Relaxed structures: TaSe2

Sheets with different numbers of (0001) layers were taken from layered TaSe2, stacked as in the bulk. Each sheet stands free in vacuum, and its atoms and in-plane lattice relaxed.

TaSe2 (P63/mmc), relaxed in PBE+D3(BJ) (GPAW):
{"group": "P6_3/mmc", "cell": {"a": 3.422, "c": 12.661}, "sites": [["Se", "4f", "1/3", "2/3", 0.6171], ["Ta", "2c", "1/3", "2/3", 0.25]]}
